Relaxed structures: SbSeCl

One point defect at a time was put into SbSeCl: Se-on-Cl antisite; Se vacancy; Se-on-Sb antisite. The perfect cell has 24 atoms. Its lattice was held, and the atoms relaxed.

A neutral Se-on-Cl antisite in SbSeCl (P21/m), 24-atom cell, relaxed in rVV10 (our DFT code):
24
Lattice="-5.8772 0 -7.1649 6.2127 0 -6.9307 6.0449 -8.1463 0.1171" pbc="T T T"
Sb 0.296 -1.022 -12.465
Cl 4.637 -7.108 -11.127
Cl 4.637 -3.075 -11.127
Cl 1.913 -5.091 -9.863
Cl 1.927 -0.927 -9.817
Sb 6.287 -7.057 -8.652
Sb 0.134 -3.074 -8.682
Sb 6.287 -3.126 -8.652
Se -1.491 -5.091 -7.697
Se -1.479 -1.083 -7.596
Se 4.583 -5.091 -7.514
Se 4.566 -0.954 -7.479
Se 1.786 -7.105 -6.452
Se 1.786 -3.077 -6.452
Se 7.837 -7.112 -6.357
Se 7.837 -3.071 -6.357
Sb 0.129 -1.015 -5.417
Sb 0.258 -5.091 -5.273
Sb 6.192 -5.091 -5.301
Cl 4.44 -7.156 -4.146
Cl 4.44 -3.027 -4.146
Se 1.794 -5.091 -2.882
Cl 1.759 -1.109 -2.769
Sb 6.011 -7.109 -1.517

A neutral Se-on-Cl antisite in SbSeCl (P21/m), 24-atom cell, relaxed in r2SCAN+D3(BJ) (our DFT code) (doubtful: it relaxed to a cell whose proportions differ from the given one's by over 8%):
24
Lattice="-6.4128 0 -6.9653 6.3518 0 -6.3873 6.3823 -8 0.289" pbc="T T T"
Sb -0.242 -0.99 -11.716
Cl 4.561 -6.989 -10.448
Cl 4.561 -3.011 -10.448
Cl 1.876 -5 -9.259
Cl 1.823 -0.818 -9.063
Sb 0.041 -3.03 -8.309
Sb 6.456 -6.932 -8.008
Sb 6.456 -3.068 -8.008
Se -1.554 -5 -7.362
Se -1.608 -1.136 -7.217
Se 4.741 -5 -6.896
Se 4.774 -0.864 -6.928
Se 1.575 -6.975 -6.168
Se 1.575 -3.025 -6.168
Se 7.866 -6.912 -5.766
Se 7.866 -3.088 -5.766
Sb 0.142 -5 -5.067
Sb -0.211 -1.01 -5.039
Sb 6.257 -5 -4.769
Cl 4.417 -7.239 -3.928
Cl 4.417 -2.761 -3.928
Se 1.754 -5 -2.773
Cl 1.854 -1.182 -2.387
Sb 6.454 -6.97 -1.343

A neutral Se-on-Cl antisite in SbSeCl (P21/m), 24-atom cell, relaxed in LDA (CP2K):
24
Lattice="-5.742 0 -6.9395 6.0275 0 -6.678 5.8847 -7.9273 0.1308" pbc="T T T"
Sb 0.252 -0.996 -12.031
Cl 4.454 -6.873 -10.757
Cl 4.454 -3.037 -10.757
Cl 1.877 -4.955 -9.489
Cl 1.893 -0.919 -9.464
Sb 0.107 -2.983 -8.407
Sb 6.098 -6.864 -8.344
Sb 6.098 -3.045 -8.344
Se -1.485 -4.955 -7.407
Se -1.476 -1.042 -7.34
Se 4.429 -4.955 -7.234
Se 4.409 -0.94 -7.209
Se 1.734 -6.931 -6.249
Se 1.734 -2.978 -6.249
Se 7.627 -6.923 -6.122
Se 7.627 -2.986 -6.122
Sb 0.109 -0.985 -5.223
Sb 0.225 -4.955 -5.105
Sb 6.006 -4.955 -5.076
Cl 4.252 -6.948 -4.015
Cl 4.252 -2.961 -4.015
Se 1.767 -4.955 -2.763
Cl 1.75 -1.063 -2.655
Sb 5.849 -6.926 -1.468

A neutral Se vacancy in SbSeCl (P21/m), 24-atom cell, relaxed in rVV10 (our DFT code):
23
Lattice="-5.8772 0 -7.1649 6.2127 0 -6.9307 6.0449 -8.1463 0.1171" pbc="T T T"
Sb 0.267 -1.029 -12.37
Cl 4.657 -7.259 -11.259
Cl 4.589 -2.947 -11.049
Cl 1.908 -5.153 -9.872
Cl 1.855 -0.951 -9.799
Sb 6.31 -7.174 -8.646
Sb 6.298 -3.115 -8.554
Sb 0.06 -3.298 -8.405
Se 4.619 -5 -7.591
Se -1.486 -1.136 -7.561
Se 4.671 -1.074 -7.534
Se 1.747 -6.988 -6.494
Se 1.83 -3.07 -6.437
Se 7.785 -7.116 -6.339
Se 7.873 -3.156 -6.285
Sb 0.052 -4.959 -5.706
Sb 6.198 -5.079 -5.322
Sb 0.014 -0.988 -5.339
Cl 4.408 -7.285 -4.201
Cl 4.44 -2.855 -4.113
Cl 1.816 -5.312 -2.673
Cl 1.673 -0.584 -2.705
Sb 6.089 -7.078 -1.49

A neutral Se vacancy in SbSeCl (P21/m), 24-atom cell, relaxed in r2SCAN+D3(BJ) (our DFT code) (doubtful: it relaxed to a cell whose proportions differ from the given one's by over 8%):
23
Lattice="-6.4128 0 -6.9653 6.3518 0 -6.3873 6.3823 -8 0.289" pbc="T T T"
Sb -0.345 -0.972 -11.715
Cl 4.407 -7.167 -10.795
Cl 4.272 -2.801 -10.356
Cl 2.07 -5.205 -9.27
Cl 1.792 -0.872 -9.102
Sb 6.618 -7.079 -8.072
Sb 6.371 -3.058 -7.971
Sb -0.069 -3.271 -7.888
Se -1.618 -1.25 -7.181
Se 4.894 -1.027 -7.075
Se 4.798 -4.893 -6.939
Se 1.503 -6.776 -6.05
Se 1.604 -2.951 -5.95
Se 7.81 -7.03 -5.756
Se 7.927 -3.098 -5.844
Sb -0.161 -4.803 -5.336
Sb -0.42 -0.979 -4.903
Sb 6.348 -4.969 -4.833
Cl 4.339 -7.127 -4.081
Cl 4.453 -2.721 -3.765
Cl 1.925 -5.34 -2.474
Cl 1.928 -0.659 -2.413
Sb 6.815 -6.897 -1.379

A neutral Se vacancy in SbSeCl (P21/m), 24-atom cell, relaxed in LDA (CP2K):
23
Lattice="-5.742 0 -6.9395 6.0275 0 -6.678 5.8847 -7.9273 0.1308" pbc="T T T"
Sb 0.252 -0.996 -11.959
Cl 4.455 -7.028 -10.882
Cl 4.396 -2.897 -10.677
Cl 1.899 -5.015 -9.508
Cl 1.791 -0.954 -9.458
Sb 6.04 -6.985 -8.334
Sb 6.097 -3.018 -8.277
Sb 0.097 -3.193 -8.166
Se 4.44 -4.866 -7.293
Se -1.477 -1.12 -7.31
Se 4.502 -1.024 -7.264
Se 1.727 -6.824 -6.261
Se 1.799 -2.975 -6.2
Se 7.555 -6.928 -6.122
Se 7.648 -3.051 -6.062
Sb 0.054 -4.849 -5.486
Sb 0.036 -0.975 -5.15
Sb 6 -4.941 -5.092
Cl 4.262 -7.064 -4.016
Cl 4.291 -2.808 -3.946
Cl 1.724 -5.145 -2.613
Cl 1.65 -0.603 -2.621
Sb 5.908 -6.858 -1.411

A neutral Se-on-Sb antisite in SbSeCl (P21/m), 24-atom cell, spin-polarized, relaxed in rVV10 (our DFT code):
24
Lattice="-5.8772 0 -7.1649 6.2127 0 -6.9307 6.0449 -8.1463 0.1171" pbc="T T T"
Sb 0.235 -1.093 -12.49
Cl 4.74 -7.054 -10.946
Cl 4.74 -3.129 -10.946
Cl 1.813 -5.091 -9.908
Cl 1.842 -1.17 -9.932
Sb 0.133 -2.959 -8.765
Sb 6.197 -7.051 -8.727
Sb 6.197 -3.132 -8.727
Se -1.509 -0.961 -7.73
Se 4.57 -5.091 -7.642
Se 4.536 -1.076 -7.613
Se -1.298 -5.091 -7.303
Se 1.831 -7.371 -6.503
Se 1.831 -2.812 -6.503
Se 7.798 -7.085 -6.216
Se 7.798 -3.098 -6.216
Se 0.628 -5.091 -5.856
Sb 0.067 -0.943 -5.442
Sb 6.192 -5.091 -5.29
Cl 4.362 -7.175 -3.925
Cl 4.362 -3.007 -3.925
Cl 1.675 -0.867 -2.884
Cl 1.82 -5.091 -2.654
Sb 6.01 -7.224 -1.6

A neutral Se-on-Sb antisite in SbSeCl (P21/m), 24-atom cell, spin-polarized, relaxed in r2SCAN+D3(BJ) (our DFT code) (doubtful: it relaxed to a cell whose proportions differ from the given one's by over 8%):
24
Lattice="-6.4128 0 -6.9653 6.3518 0 -6.3873 6.3823 -8 0.289" pbc="T T T"
Sb -0.313 -1.137 -11.768
Cl 4.644 -6.858 -10.123
Cl 4.644 -3.142 -10.123
Cl 1.754 -1.083 -9.29
Cl 1.835 -5 -9.125
Sb 0.102 -2.91 -8.371
Sb 6.292 -6.922 -8.099
Sb 6.292 -3.078 -8.099
Se -1.649 -1.009 -7.344
Se 4.734 -0.991 -7.055
Se -1.283 -5 -6.9
Se 4.736 -5 -6.948
Se 1.583 -7.292 -6.229
Se 1.583 -2.708 -6.229
Se 7.817 -6.951 -5.644
Se 7.817 -3.049 -5.644
Se 0.605 -5 -5.533
Sb -0.283 -0.863 -5.091
Sb 6.262 -5 -4.73
Cl 4.284 -7.12 -3.974
Cl 4.284 -2.88 -3.974
Cl 1.784 -0.917 -2.614
Cl 1.817 -5 -2.448
Sb 6.515 -7.09 -1.406

A neutral Se-on-Sb antisite in SbSeCl (P21/m), 24-atom cell, spin-polarized, relaxed in LDA (CP2K):
24
Lattice="-5.742 0 -6.9395 6.0275 0 -6.678 5.8847 -7.9273 0.1308" pbc="T T T"
Sb 0.166 -1.041 -12.017
Cl 4.545 -6.882 -10.657
Cl 4.545 -3.027 -10.657
Cl 1.825 -1.104 -9.57
Cl 1.802 -4.955 -9.523
Sb 0.117 -2.901 -8.454
Sb 6.045 -6.881 -8.374
Sb 6.045 -3.028 -8.374
Se -1.506 -0.936 -7.45
Se 4.421 -4.955 -7.341
Se 4.379 -1.046 -7.319
Se -1.311 -4.955 -7.079
Se 1.755 -7.132 -6.27
Se 1.755 -2.777 -6.27
Se 7.588 -6.901 -6.025
Se 7.588 -3.008 -6.025
Se 0.531 -4.955 -5.58
Sb 0.024 -0.941 -5.208
Sb 6.002 -4.955 -5.086
Cl 4.19 -6.974 -3.85
Cl 4.19 -2.935 -3.85
Cl 1.682 -0.878 -2.761
Cl 1.805 -4.955 -2.586
Sb 5.859 -7.008 -1.515
